Relaxed structures from a DFT study of Cu on Ta's site in Ta3N5 (Cmcm)

They can include metastable forms and reference structures, such as a clean host or a free molecule. Learned potentials proposed many of the starting structures, and made any amorphous part.

A periodic cell (CuN100Ta59, charge -4), relaxed in r2SCAN:
160
Lattice="5.8084 -5.1308 10.2984 5.8084 -5.1308 -10.2984 13.553 5.1308 0" pbc="T T T"
Ta 15.494 -1.36 -9.685
N 13.56 -1.964 -9.554
N 5.805 -4.637 -9.145
Ta 9.691 -3.108 -7.735
Ta 13.567 -3.1 -7.736
N 11.64 -2.416 -7.74
N 15.496 -2.416 -7.733
N 5.826 -4.647 -6.518
N 9.695 -4.64 -6.387
N 13.55 -4.64 -6.385
N 15.492 0.49 -6.382
N 9.712 -1.959 -5.945
N 13.566 -1.963 -5.918
N 17.434 -1.962 -5.914
N 21.273 -1.946 -5.897
Ta 9.661 -6.479 -5.762
Ta 7.718 -1.404 -5.757
Ta 11.624 -1.366 -5.769
Ta 15.507 -1.344 -5.756
Ta 19.347 -1.21 -5.714
Ta 17.433 -3.761 -4.541
Ta 9.66 -3.718 -4.542
Ta 13.557 -3.748 -4.542
Ta 15.544 1.419 -4.534
N 19.355 -3.275 -4.361
N 15.484 -3.151 -4.395
N 3.85 -3.065 -4.405
N 11.627 -3.141 -4.394
N 7.798 -3.043 -4.428
N 13.556 1.985 -4.401
Cu 6.173 -3.973 -4.004
N 9.644 -5.593 -3.928
N 13.552 -5.602 -3.932
N 19.201 -0.615 -3.872
N 11.624 -0.474 -3.92
N 15.526 -0.469 -3.924
N 7.722 -0.45 -3.907
N 11.616 -7.801 -2.594
Ta 9.674 -7.133 -2.587
Ta 13.561 -7.141 -2.578
N 9.705 -2.718 -2.557
N 13.558 -2.699 -2.575
N 17.4 -2.745 -2.565
N 21.302 -2.716 -2.569
Ta 3.915 -2.053 -2.637
Ta 7.729 -2.023 -2.624
Ta 11.616 -2.022 -2.572
Ta 15.493 -2.007 -2.586
Ta 19.337 -2.038 -2.613
N 11.618 2.421 -2.579
N 15.476 2.411 -2.562
Ta 13.565 3.103 -2.581
N 5.823 -2.587 -2.424
N 9.679 -5.612 -1.23
N 13.572 -5.607 -1.234
N 17.429 -5.613 -1.231
N 21.307 -5.609 -1.232
N 3.847 -0.484 -1.228
N 7.791 -0.479 -1.225
N 11.614 -0.484 -1.225
N 15.483 -0.48 -1.225
N 19.381 -0.492 -1.201
N 9.68 -8.284 -0.771
N 13.558 -8.286 -0.776
N 3.865 -3.174 -0.755
N 15.484 -3.149 -0.753
N 9.687 1.974 -0.767
N 13.546 1.967 -0.762
N 7.767 -3.165 -0.742
N 11.631 -3.156 -0.749
N 19.353 -3.192 -0.719
Ta 11.613 -8.89 -0.634
Ta 5.819 -3.755 -0.64
Ta 9.685 -3.768 -0.62
Ta 13.562 -3.765 -0.613
Ta 17.427 -3.759 -0.618
Ta 21.286 -3.749 -0.623
Ta 7.755 1.363 -0.629
Ta 11.621 1.369 -0.616
Ta 15.495 1.376 -0.622
Ta 9.702 -6.512 0.629
Ta 13.541 -6.511 0.627
Ta 17.425 -6.501 0.611
Ta 3.873 -1.368 0.592
Ta 7.755 -1.372 0.601
Ta 11.617 -1.372 0.626
Ta 15.483 -1.356 0.621
Ta 19.363 -1.357 0.617
Ta 13.553 3.776 0.605
N 11.623 -7.071 0.714
N 15.501 -7.101 0.742
N 11.617 3.166 0.75
N 5.812 -1.955 0.76
N 9.687 -1.969 0.771
N 13.553 -1.962 0.768
N 17.418 -1.966 0.76
N 21.294 -1.97 0.754
N 15.488 3.168 0.754
N 9.697 -4.653 1.228
N 17.407 -4.653 1.232
N 5.797 -4.642 1.244
N 13.556 -4.649 1.224
N 21.296 -4.65 1.224
N 3.888 0.483 1.217
N 7.751 0.488 1.222
N 11.618 0.486 1.224
N 15.476 0.492 1.23
N 13.585 -7.569 2.55
N 13.55 2.688 2.544
Ta 11.62 -8.264 2.646
N 9.666 -7.581 2.555
Ta 5.793 -3.102 2.565
Ta 9.669 -3.136 2.593
Ta 13.557 -3.122 2.59
Ta 17.424 -3.109 2.57
Ta 21.298 -3.108 2.574
N 3.864 -2.419 2.578
N 7.742 -2.427 2.575
N 11.616 -2.443 2.578
N 15.49 -2.418 2.574
N 19.349 -2.432 2.572
Ta 11.637 2.041 2.579
Ta 15.463 2.044 2.585
N 5.801 -4.638 3.923
N 9.615 -4.641 3.936
N 13.621 -4.623 3.929
N 17.438 -4.642 3.923
N 11.604 0.487 3.911
N 15.5 0.496 3.919
N 11.63 -6.888 4.207
N 5.802 -1.952 4.388
N 17.425 -1.963 4.381
N 21.285 -1.961 4.361
N 9.677 -1.947 4.38
N 13.555 -1.932 4.38
Ta 7.737 -1.361 4.525
Ta 11.61 -1.361 4.526
Ta 15.494 -1.353 4.53
Ta 19.369 -1.367 4.528
Ta 9.732 -6.563 4.572
Ta 9.68 -3.775 5.739
Ta 13.562 -3.765 5.742
Ta 5.806 -3.755 5.759
Ta 17.439 -3.755 5.763
Ta 15.475 1.382 5.768
N 7.745 -3.155 5.906
N 11.62 -3.158 5.899
N 15.496 -3.153 5.905
N 3.875 -3.15 5.903
N 9.732 -5.591 6.398
N 11.587 -0.488 6.367
N 15.524 -0.481 6.37
N 19.367 -0.474 6.37
N 9.683 -2.685 7.721
N 13.56 -2.679 7.722
Ta 11.618 -2.02 7.714
Ta 15.496 -2.013 7.718
N 19.363 -0.484 9.038
N 11.624 -3.169 9.525
Ta 9.683 -3.773 9.666

A periodic cell (CuN50Ta29, charge +2), relaxed in r2SCAN:
80
Lattice="0 -10.2616 0 0 0 10.2984 -9.6807 -5.1308 0" pbc="T T T"
Ta -7.745 -11.636 0.596
Ta -3.881 -11.631 0.608
Ta -9.618 -6.461 0.591
Ta -5.759 -6.48 0.62
N -9.672 -12.225 0.739
Ta -1.923 -6.515 0.692
N -1.904 -1.956 0.734
N -5.81 -12.243 0.759
N -7.703 -7.09 0.758
N -3.855 -7.105 0.793
N -9.678 -14.895 1.128
N -7.689 -9.777 1.218
N -3.867 -9.783 1.232
N -5.832 -4.646 1.224
N -1.986 -4.629 1.244
N -9.653 -7.538 2.52
Ta -1.993 -3.085 2.536
Ta -9.67 -13.445 2.596
N -7.761 -12.711 2.589
Ta -7.652 -8.276 2.556
Ta -3.829 -8.292 2.621
N -5.748 -7.607 2.604
N -1.917 -7.549 2.561
Ta -5.841 -3.12 2.576
N -3.879 -2.428 2.565
N -9.656 -15.026 3.777
N -7.78 -9.772 3.931
N -5.721 -4.658 3.913
N -1.835 -4.577 3.894
N -3.759 -9.799 3.959
Ta -9.638 -6.586 4.239
N -5.819 -12.246 4.383
N -7.687 -7.071 4.367
N -0.039 -7.111 4.398
Ta -1.881 -6.376 4.413
N -1.938 -1.988 4.4
Ta -3.885 -11.653 4.531
N -3.773 -7.176 4.505
Ta -5.752 -6.472 4.516
Ta -7.771 -11.659 4.557
Cu -9.538 -13.92 5.468
Ta -7.82 -8.873 5.744
Ta -4.06 -8.895 5.822
Ta -5.831 -3.745 5.795
Ta -1.926 -3.687 5.805
N -7.696 -13.383 5.938
N -5.864 -8.38 5.908
N -9.671 -8.032 5.933
N -3.841 -3.176 5.913
N -1.695 -9.489 6.32
N -1.904 -5.657 6.291
N -4.056 -10.784 6.374
N -7.856 -10.708 6.379
N -0.807 -10.225 6.437
N -5.829 -5.643 6.352
N -3.774 -7.826 7.575
N -5.787 -12.993 7.733
Ta -7.791 -12.285 7.66
Ta -3.9 -12.284 7.716
N -7.698 -7.79 7.74
Ta -5.77 -7.111 7.745
N -1.936 -2.713 7.742
N -0.056 -7.635 7.821
Ta -1.883 -6.936 7.848
Ta -9.648 -7.23 7.901
N -9.634 -5.583 8.956
N -7.664 -10.733 9.075
N -3.812 -10.746 9.075
N -5.736 -5.613 9.074
N -1.918 -5.551 9.127
N -7.744 -13.409 9.509
N -9.644 -8.312 9.521
N -5.734 -8.287 9.509
Ta -0.004 -8.816 9.618
N -1.949 -8.241 9.57
N -3.881 -3.151 9.567
Ta -7.643 -8.91 9.668
Ta -3.825 -8.908 9.711
Ta -5.829 -3.741 9.675
Ta -1.986 -3.693 9.74

A periodic cell (CuN100Ta59, charge +2), relaxed in r2SCAN:
160
Lattice="5.8084 -5.1308 10.2984 5.8084 -5.1308 -10.2984 13.553 5.1308 0" pbc="T T T"
Ta 15.489 -1.364 -9.699
N 13.552 -1.938 -9.542
N 5.786 -4.644 -9.138
Ta 9.655 -3.095 -7.696
Ta 13.523 -3.109 -7.741
N 11.601 -2.407 -7.736
N 15.472 -2.44 -7.746
N 5.824 -4.743 -6.506
N 9.697 -4.63 -6.374
N 13.551 -4.645 -6.388
N 15.558 0.484 -6.36
Ta 19.362 -1.448 -6.071
N 21.32 -1.935 -5.95
N 13.535 -1.969 -5.932
N 9.665 -1.945 -5.917
N 17.399 -1.942 -5.934
Ta 9.691 -6.465 -5.757
Ta 11.599 -1.365 -5.778
Ta 15.461 -1.371 -5.782
Ta 7.708 -1.381 -5.74
Cu 5.947 -3.639 -4.825
Ta 13.541 -3.751 -4.544
Ta 9.651 -3.725 -4.516
Ta 17.439 -3.685 -4.53
Ta 15.293 1.379 -4.491
N 15.498 -3.165 -4.396
N 7.774 -3.109 -4.36
N 11.619 -3.126 -4.405
N 19.363 -2.875 -4.374
N 13.489 1.907 -4.414
N 17.634 0.777 -3.976
N 9.672 -5.601 -3.932
N 13.543 -5.604 -3.933
N 11.561 -0.466 -3.933
N 15.301 -0.51 -3.935
N 7.714 -0.449 -3.919
N 18.518 0.042 -3.854
N 15.57 2.44 -2.72
N 11.617 -7.822 -2.603
Ta 9.686 -7.124 -2.584
Ta 13.552 -7.126 -2.584
N 9.696 -2.684 -2.565
N 13.544 -2.727 -2.578
N 17.399 -2.684 -2.559
N 21.3 -2.665 -2.553
Ta 7.699 -2.017 -2.63
Ta 11.604 -2.009 -2.591
Ta 15.448 -2.023 -2.58
N 11.618 2.491 -2.602
Ta 13.549 3.146 -2.584
N 5.737 -2.504 -2.458
Ta 19.345 -2.086 -2.383
Ta 3.907 -1.805 -2.435
N 19.371 -0.451 -1.305
N 9.689 -5.593 -1.237
N 13.537 -5.602 -1.224
N 17.379 -5.588 -1.222
N 21.321 -5.584 -1.227
N 11.65 -0.458 -1.247
N 15.529 -0.479 -1.237
N 3.872 -0.41 -1.171
N 7.766 -0.446 -1.236
N 9.694 -8.275 -0.772
N 13.552 -8.261 -0.768
N 19.356 -3.182 -0.769
N 7.736 -3.144 -0.787
N 11.613 -3.13 -0.756
N 9.687 1.997 -0.787
N 13.581 1.99 -0.821
Ta 5.801 -3.688 -0.669
N 3.84 -3.125 -0.723
N 15.467 -3.147 -0.74
Ta 11.621 1.39 -0.654
Ta 11.634 -8.857 -0.629
Ta 13.526 -3.757 -0.617
Ta 17.364 -3.763 -0.596
Ta 9.672 -3.731 -0.647
Ta 21.355 -3.747 -0.6
Ta 7.744 1.393 -0.643
Ta 15.51 1.361 -0.625
Ta 13.551 3.78 0.541
Ta 9.685 -6.461 0.6
Ta 13.519 -6.479 0.632
Ta 17.427 -6.484 0.631
Ta 11.628 -1.353 0.593
Ta 15.49 -1.374 0.616
Ta 7.743 -1.33 0.575
N 11.604 -7.093 0.746
N 5.808 -1.955 0.741
N 21.299 -1.958 0.745
N 9.679 -1.937 0.733
Ta 3.865 -1.35 0.689
Ta 19.377 -1.337 0.656
N 11.624 3.174 0.738
N 15.474 -7.086 0.766
N 13.557 -1.948 0.764
N 17.441 -1.949 0.766
N 15.479 3.188 0.769
N 5.817 -4.626 1.19
N 9.674 -4.613 1.214
N 13.522 -4.63 1.23
N 17.42 -4.627 1.234
N 21.308 -4.641 1.23
N 3.858 0.509 1.245
N 7.72 0.507 1.209
N 11.6 0.505 1.195
N 15.492 0.496 1.203
N 9.67 -7.549 2.545
Ta 9.685 -3.051 2.528
Ta 11.549 1.999 2.539
Ta 15.542 2.012 2.545
N 13.547 2.693 2.529
Ta 11.611 -8.296 2.597
N 13.524 -7.557 2.584
Ta 5.848 -3.1 2.552
Ta 13.538 -3.094 2.582
Ta 17.416 -3.082 2.583
Ta 21.325 -3.138 2.587
N 3.892 -2.436 2.551
N 7.749 -2.396 2.564
N 11.616 -2.383 2.565
N 15.489 -2.409 2.579
N 19.392 -2.394 2.573
N 5.865 -4.646 3.895
N 9.693 -4.586 3.88
N 13.526 -4.635 3.929
N 17.395 -4.625 3.917
N 11.604 0.516 3.922
N 15.471 0.529 3.923
N 11.558 -7.09 4.392
Ta 9.697 -6.391 4.37
N 5.809 -1.982 4.381
N 9.683 -1.992 4.413
N 13.544 -1.932 4.378
N 17.432 -1.921 4.386
N 21.362 -2.041 4.488
Ta 7.745 -1.358 4.525
Ta 11.62 -1.327 4.541
Ta 15.474 -1.32 4.532
Ta 19.377 -1.343 4.498
Ta 17.337 -3.768 5.75
Ta 13.527 -3.747 5.747
Ta 5.808 -3.745 5.759
Ta 9.676 -3.742 5.793
Ta 15.469 1.448 5.768
N 3.856 -3.156 5.906
N 7.744 -3.167 5.906
N 11.605 -3.135 5.914
N 15.456 -3.112 5.902
N 9.672 -5.697 6.273
N 19.352 -0.491 6.333
N 11.682 -0.427 6.372
N 15.419 -0.418 6.367
N 9.678 -2.698 7.714
N 13.543 -2.65 7.723
Ta 11.623 -1.975 7.715
Ta 15.473 -1.967 7.711
N 19.4 -0.46 9.018
N 11.614 -3.116 9.536
Ta 9.682 -3.66 9.74

A periodic cell (CuN50Ta29, charge +1, net moment 1 μB), relaxed in HSE06:
80
Lattice="0 -10.2616 0 0 0 10.2984 -9.6807 -5.1308 0" pbc="T T T"
Ta -7.683 -11.666 0.599
Ta -3.864 -11.634 0.632
Ta -5.809 -6.506 0.636
Ta -1.99 -6.533 0.604
N -0.002 -7.091 0.72
Ta -9.675 -6.505 0.681
N -5.789 -12.259 0.772
N -7.752 -7.118 0.775
N -3.891 -7.131 0.767
N -1.93 -1.988 0.778
N -9.677 -14.909 1.196
N -7.705 -9.82 1.237
N -3.866 -9.796 1.236
N -5.815 -4.666 1.232
N -1.992 -4.687 1.236
N -7.73 -12.723 2.548
Ta -0.014 -8.119 2.45
N -1.958 -7.585 2.545
N -0.001 -2.535 2.511
Ta -7.669 -8.327 2.559
Ta -3.879 -8.277 2.593
N -5.796 -7.6 2.571
Ta -2.03 -3.195 2.559
Ta -5.829 -3.147 2.594
N -3.89 -2.467 2.579
N -0.028 -9.95 3.812
N -5.814 -4.665 3.948
N -7.704 -9.784 3.969
N -3.874 -9.794 3.951
N -1.959 -4.651 3.966
N -0.001 -7.048 4.213
Ta -0.001 -1.703 4.348
N -5.821 -12.258 4.393
N -7.716 -7.118 4.357
N -3.862 -7.123 4.388
N -1.966 -1.984 4.366
Ta -7.786 -11.679 4.575
Ta -3.903 -11.642 4.552
Ta -5.776 -6.507 4.563
Ta -1.893 -6.544 4.575
N -9.673 -15.144 5.042
Ta -7.707 -8.886 5.772
Ta -3.834 -8.887 5.789
Ta -5.841 -3.756 5.791
Ta -1.969 -3.755 5.772
N -5.805 -8.293 5.934
N -3.867 -3.166 5.933
N -7.712 -13.347 5.965
N -1.96 -8.218 5.968
N -9.674 -8.121 5.964
Cu -0.004 -8.574 6.205
N -3.843 -10.754 6.38
N -7.802 -10.717 6.39
N -5.83 -5.624 6.383
N -1.887 -5.585 6.39
Ta -7.71 -12.259 7.714
Ta -3.866 -12.277 7.741
Ta -5.793 -7.15 7.747
Ta -1.948 -7.125 7.719
N -5.774 -12.975 7.757
N -7.727 -7.853 7.783
N -3.895 -7.841 7.766
N -1.943 -2.717 7.775
N -9.676 -12.756 7.911
Ta -9.671 -7.313 7.971
N -9.676 -5.644 8.98
N -3.864 -10.76 9.098
N -7.62 -10.742 9.099
N -5.809 -5.629 9.098
N -2.043 -5.609 9.101
N -1.939 -8.303 9.55
N -7.733 -13.428 9.55
Ta -0.003 -8.88 9.634
N -9.676 -8.356 9.585
N -5.788 -8.295 9.571
N -3.885 -3.162 9.568
Ta -7.655 -8.921 9.708
Ta -3.862 -8.908 9.691
Ta -5.819 -3.778 9.687
Ta -2.025 -3.786 9.708

A periodic cell (CuN50Ta29), relaxed in HSE06:
80
Lattice="0 -10.2616 0 0 0 10.2984 -9.6807 -5.1308 0" pbc="T T T"
Ta -7.718 -11.639 0.581
Ta -3.874 -11.623 0.614
Ta -5.825 -6.496 0.607
Ta -1.982 -6.511 0.585
Ta -0.01 -1.537 0.562
N -5.811 -12.232 0.746
N -0.015 -7.217 0.683
N -3.896 -7.106 0.746
N -7.744 -7.114 0.775
N -1.966 -1.986 0.77
N -7.764 -9.798 1.199
N -3.893 -9.771 1.21
N -1.955 -4.667 1.197
N -5.822 -4.64 1.206
N -0.013 -10.035 1.817
N -0.016 -2.589 2.522
N -7.747 -12.639 2.558
Ta -7.777 -8.285 2.572
Ta -3.914 -8.234 2.569
Ta -0.022 -8.101 2.578
N -5.814 -7.567 2.563
N -1.962 -7.497 2.56
Ta -1.95 -3.153 2.57
Ta -5.816 -3.104 2.572
N -3.896 -2.433 2.566
N -0.014 -10.037 3.16
N -7.75 -9.792 3.943
N -3.877 -9.772 3.916
N -1.955 -4.659 3.94
N -5.826 -4.64 3.917
N -7.761 -7.089 4.344
N -1.947 -1.96 4.349
N -5.816 -12.235 4.377
N -3.894 -7.105 4.375
N -0.016 -7.144 4.381
Ta -3.877 -11.623 4.518
Ta -5.829 -6.49 4.521
Ta -7.758 -11.675 4.559
Ta -1.951 -6.541 4.558
Ta -0.011 -1.405 4.621
Ta -7.743 -8.889 5.737
Ta -1.963 -3.757 5.735
Ta -3.866 -8.877 5.751
Cu -0.014 -8.717 5.839
Ta -5.84 -3.742 5.758
N -7.729 -13.381 5.926
N -5.834 -8.271 5.907
N -1.98 -8.246 5.929
N -3.868 -3.141 5.906
N -0.01 -3.099 5.867
N -3.868 -10.733 6.35
N -5.838 -5.601 6.349
N -0.008 -0.448 6.271
N -7.74 -10.72 6.375
N -1.97 -5.588 6.376
N -5.781 -12.935 7.715
Ta -7.688 -12.27 7.666
Ta -3.844 -12.248 7.704
N -7.796 -7.778 7.721
N -3.925 -7.811 7.723
Ta -5.847 -7.121 7.702
Ta -2.007 -7.138 7.669
N -1.907 -2.639 7.719
Ta -0.005 -1.858 7.667
N -0.013 -7.688 7.833
N -7.713 -10.733 9.066
N -3.886 -10.736 9.074
N -5.811 -5.606 9.071
N -1.991 -5.602 9.068
N -0.012 -0.399 9.216
N -7.716 -13.418 9.514
Ta -0.02 -8.701 9.461
N -5.842 -8.272 9.52
N -1.99 -8.289 9.514
N -3.868 -3.145 9.519
N -0.012 -3.121 9.558
Ta -7.75 -8.902 9.66
Ta -3.914 -8.887 9.668
Ta -5.803 -3.759 9.669
Ta -1.968 -3.767 9.66

A periodic cell (CuN50Ta29, charge -1, net moment 1 μB), relaxed in HSE06:
80
Lattice="0 -10.2616 0 0 0 10.2984 -9.6807 -5.1308 0" pbc="T T T"
Ta -7.721 -11.638 0.587
Ta -3.865 -11.629 0.615
Ta -5.835 -6.499 0.609
Ta -1.98 -6.508 0.589
Ta -0.009 -1.427 0.599
N -5.809 -12.232 0.749
N -0.016 -7.209 0.697
N -3.901 -7.103 0.748
N -7.751 -7.129 0.768
N -1.96 -2.003 0.764
N -7.771 -9.8 1.203
N -3.891 -9.774 1.211
N -1.945 -4.67 1.202
N -5.823 -4.643 1.21
N -0.019 -10.021 1.723
N -0.018 -2.593 2.531
N -7.749 -12.639 2.561
Ta -7.785 -8.283 2.571
Ta -3.907 -8.235 2.57
Ta -0.027 -8.153 2.578
N -5.814 -7.567 2.565
N -1.964 -7.509 2.56
Ta -5.824 -3.103 2.575
Ta -1.944 -3.15 2.571
N -3.899 -2.429 2.568
N -0.013 -10.044 3.181
N -7.768 -9.796 3.94
N -3.877 -9.774 3.917
N -1.942 -4.664 3.937
N -5.829 -4.642 3.918
N -7.763 -7.098 4.349
N -5.819 -12.237 4.38
N -0.016 -7.172 4.384
N -3.892 -7.104 4.378
N -1.945 -1.971 4.355
Ta -3.867 -11.627 4.518
Ta -5.837 -6.494 4.521
Ta -0.009 -1.299 4.547
Ta -7.763 -11.678 4.556
Ta -1.946 -6.543 4.558
Ta -7.759 -8.883 5.734
Ta -1.945 -3.748 5.731
Ta -3.865 -8.878 5.753
Cu -0.015 -8.738 5.825
Ta -5.84 -3.743 5.761
N -7.726 -13.383 5.934
N -5.833 -8.272 5.908
N -1.98 -8.249 5.939
N -3.867 -3.142 5.905
N -0.009 -3.102 5.882
N -0.009 -0.443 6.256
N -7.748 -10.724 6.375
N -3.869 -10.735 6.353
N -5.834 -5.603 6.352
N -1.955 -5.592 6.373
Ta -0.003 -1.881 7.648
N -5.784 -12.939 7.717
Ta -7.698 -12.268 7.674
Ta -3.846 -12.255 7.704
N -7.786 -7.781 7.715
N -3.921 -7.814 7.725
Ta -5.842 -7.127 7.703
Ta -1.992 -7.137 7.677
N -1.914 -2.643 7.712
N -0.012 -7.695 7.858
N -7.725 -10.731 9.072
N -3.886 -10.736 9.074
N -5.812 -5.606 9.072
N -1.981 -5.601 9.074
N -0.013 -0.396 9.194
N -7.714 -13.419 9.522
Ta -0.018 -8.712 9.496
N -5.844 -8.274 9.519
N -1.99 -8.291 9.518
N -3.865 -3.144 9.519
N -0.013 -3.117 9.53
Ta -7.776 -8.886 9.666
Ta -3.916 -8.887 9.672
Ta -5.8 -3.759 9.674
Ta -1.943 -3.753 9.666

A periodic cell (CuN50Ta29, charge -2, net moment 2 μB), relaxed in HSE06:
80
Lattice="0 -10.2616 0 0 0 10.2984 -9.6807 -5.1308 0" pbc="T T T"
Ta -7.739 -11.629 0.602
Ta -3.863 -11.636 0.612
Ta -9.678 -6.497 0.622
Ta -5.81 -6.509 0.615
Ta -1.931 -6.5 0.603
N 0 -7.091 0.738
N -5.801 -12.242 0.762
N -7.746 -7.102 0.771
N -3.879 -7.112 0.761
N -1.938 -1.97 0.772
N -7.749 -9.783 1.219
N -3.884 -9.785 1.218
N -0.003 -9.774 1.228
N -5.803 -4.655 1.216
N -1.938 -4.651 1.218
N -7.734 -12.688 2.567
Ta -7.774 -8.259 2.581
Ta -3.89 -8.251 2.572
Ta -0.013 -8.233 2.588
N -5.813 -7.575 2.57
N -1.951 -7.557 2.565
Ta -5.816 -3.119 2.577
Ta -1.93 -3.127 2.582
N -0.003 -2.466 2.556
N -3.87 -2.44 2.575
N -0.003 -9.782 3.843
N -7.745 -9.793 3.939
N -3.87 -9.79 3.927
N -5.81 -4.658 3.926
N -1.937 -4.662 3.937
N -5.803 -12.251 4.38
N -7.749 -7.101 4.377
N -3.882 -7.117 4.376
N -0.002 -7.085 4.353
N -1.931 -1.972 4.382
Ta -3.858 -11.643 4.536
Ta -5.817 -6.506 4.539
Ta -7.758 -11.678 4.555
Ta -1.924 -6.546 4.556
Ta -9.676 -6.432 4.601
Ta -7.75 -8.904 5.753
Ta -3.846 -8.886 5.762
Cu -0.002 -8.832 5.75
Ta -5.834 -3.754 5.77
Ta -1.925 -3.772 5.751
N -7.728 -13.4 5.914
N -9.676 -8.33 5.922
N -5.808 -8.285 5.914
N -1.95 -8.268 5.918
N -3.863 -3.155 5.912
N -7.722 -10.746 6.378
N -3.861 -10.747 6.365
N -9.672 -5.635 6.362
N -5.813 -5.617 6.365
N -1.95 -5.614 6.377
N -5.792 -12.976 7.725
Ta -7.757 -12.306 7.687
Ta -3.853 -12.283 7.712
N -7.74 -7.825 7.733
N -3.884 -7.847 7.735
Ta -5.803 -7.153 7.717
Ta -1.899 -7.177 7.688
Ta -9.67 -7.09 7.68
N -1.93 -2.686 7.728
N -9.676 -12.88 7.823
N -7.727 -10.74 9.078
N -3.874 -10.745 9.078
N -9.676 -5.602 9.091
N -5.798 -5.614 9.079
N -1.947 -5.609 9.077
N -7.725 -13.423 9.543
N -5.815 -8.281 9.541
N -1.949 -8.293 9.541
N -3.862 -3.151 9.537
N 0.001 -3.148 9.545
Ta -7.762 -8.892 9.668
Ta -3.881 -8.888 9.672
Ta -0.002 -8.871 9.665
Ta -5.805 -3.758 9.677
Ta -1.926 -3.764 9.669

A periodic cell (CuN50Ta29, charge -3, net moment 1 μB), relaxed in HSE06:
80
Lattice="0 -10.2616 0 0 0 10.2984 -9.6807 -5.1308 0" pbc="T T T"
Ta -7.741 -11.633 0.609
Ta -3.863 -11.636 0.621
Ta -9.678 -6.49 0.599
Ta -5.812 -6.507 0.622
Ta -1.931 -6.503 0.612
N -0.002 -7.086 0.743
N -5.801 -12.24 0.767
N -7.75 -7.095 0.773
N -3.883 -7.109 0.765
N -1.936 -1.966 0.774
N -7.75 -9.785 1.225
N -3.894 -9.784 1.226
N -0.002 -9.775 1.169
N -5.796 -4.653 1.224
N -1.94 -4.654 1.225
N -0.006 -2.504 2.547
N -7.736 -12.701 2.567
Ta -7.778 -8.265 2.583
Ta -0.015 -8.268 2.588
Ta -3.893 -8.25 2.577
N -5.817 -7.57 2.571
N -1.954 -7.575 2.566
Ta -5.819 -3.117 2.582
Ta -1.933 -3.134 2.584
N -3.873 -2.435 2.574
N -0.002 -9.852 3.741
N -7.74 -9.797 3.941
N -3.869 -9.781 3.934
N -1.943 -4.667 3.939
N -5.81 -4.649 3.933
N -0.002 -7.098 4.336
N -5.8 -12.243 4.38
N -7.745 -7.102 4.372
N -3.885 -7.108 4.376
N -1.937 -1.976 4.377
Ta -3.857 -11.631 4.544
Ta -5.821 -6.497 4.547
Ta -9.678 -6.431 4.545
Ta -7.766 -11.69 4.574
Ta -1.917 -6.56 4.577
Cu -0.005 -8.985 5.587
Ta -7.749 -8.904 5.745
Ta -1.923 -3.773 5.742
Ta -3.842 -8.865 5.777
Ta -5.833 -3.732 5.782
N -7.699 -13.359 5.943
N -9.674 -8.357 5.916
N -5.807 -8.271 5.916
N -1.977 -8.226 5.949
N -3.86 -3.142 5.917
N -9.677 -5.666 6.341
N -7.723 -10.735 6.386
N -3.851 -10.74 6.373
N -5.821 -5.609 6.373
N -1.943 -5.604 6.385
N -5.77 -12.979 7.744
Ta -7.758 -12.299 7.695
Ta -3.847 -12.276 7.717
N -7.738 -7.825 7.734
Ta -1.893 -7.168 7.701
Ta -9.669 -7.09 7.663
Ta -5.807 -7.146 7.721
N -1.927 -2.687 7.731
N -3.901 -7.851 7.753
N -9.673 -12.775 7.914
N -7.703 -10.734 9.091
N -3.877 -10.739 9.084
N -9.672 -5.603 9.068
N -5.794 -5.608 9.084
N -1.969 -5.604 9.092
N -7.713 -13.424 9.548
N -9.679 -8.291 9.547
N -1.958 -8.299 9.546
N -3.853 -3.142 9.55
Ta -0.002 -8.86 9.643
N -5.823 -8.274 9.552
Ta -7.764 -8.892 9.673
Ta -3.889 -8.883 9.677
Ta -5.797 -3.753 9.679
Ta -1.923 -3.763 9.674

A periodic cell (CuN50Ta29, charge -4), relaxed in HSE06:
80
Lattice="0 -10.2616 0 0 0 10.2984 -9.6807 -5.1308 0" pbc="T T T"
Ta -7.75 -11.643 0.611
Ta -3.864 -11.64 0.622
Ta -9.677 -6.484 0.609
Ta -5.806 -6.511 0.622
Ta -1.918 -6.513 0.611
N 0 -7.082 0.73
N -5.8 -12.247 0.765
N -7.746 -7.102 0.767
N -3.879 -7.115 0.764
N -1.935 -1.971 0.767
N -9.673 -14.898 1.15
N -7.747 -9.795 1.236
N -3.9 -9.786 1.223
N -5.787 -4.656 1.222
N -1.942 -4.664 1.234
N -0.002 -2.502 2.548
N -7.716 -12.724 2.566
Ta -7.774 -8.259 2.592
Ta -0.012 -8.274 2.627
Ta -3.895 -8.248 2.581
N -5.822 -7.551 2.567
N -1.965 -7.601 2.57
Ta -5.807 -3.116 2.588
Ta -1.93 -3.128 2.593
N -3.859 -2.412 2.567
N -0.01 -9.82 3.725
N -7.659 -9.768 3.943
N -3.871 -9.774 3.932
N -5.804 -4.643 3.932
N -2.024 -4.637 3.94
N 0 -6.839 4.182
N -5.783 -12.239 4.367
N -7.758 -7.081 4.382
N -3.899 -7.103 4.367
N -1.926 -1.957 4.386
Ta -7.778 -11.672 4.559
Ta -3.855 -11.618 4.553
Ta -5.823 -6.488 4.554
Ta -1.9 -6.543 4.562
Ta -9.679 -6.385 4.583
Cu -9.655 -14.239 5.718
Ta -7.744 -8.901 5.744
Ta -1.935 -3.771 5.739
Ta -3.83 -8.842 5.768
Ta -5.85 -3.71 5.774
N -7.715 -13.322 5.904
N -9.679 -8.433 5.931
N -5.798 -8.258 5.914
N -1.964 -8.191 5.906
N -3.876 -3.127 5.917
N -7.726 -10.726 6.385
N -3.836 -10.728 6.376
N -9.667 -5.78 6.407
N -5.842 -5.597 6.374
N -1.941 -5.596 6.385
N -5.783 -12.981 7.738
Ta -7.771 -12.294 7.676
Ta -3.854 -12.28 7.717
N -7.729 -7.86 7.746
N -3.898 -7.851 7.745
Ta -9.674 -7.173 7.676
Ta -5.811 -7.152 7.718
Ta -1.888 -7.166 7.676
N -1.948 -2.72 7.742
N -9.677 -12.766 7.91
N -7.691 -10.745 9.092
N -3.878 -10.742 9.08
N -5.796 -5.613 9.08
N -1.983 -5.614 9.094
N -0.001 -0.503 9.074
N -7.718 -13.434 9.538
N -1.957 -8.308 9.534
Ta -0.004 -8.89 9.629
N -5.814 -8.273 9.552
N 0.001 -3.205 9.578
N -3.865 -3.141 9.552
Ta -7.758 -8.905 9.687
Ta -3.883 -8.889 9.678
Ta -5.806 -3.76 9.682
Ta -1.933 -3.774 9.686
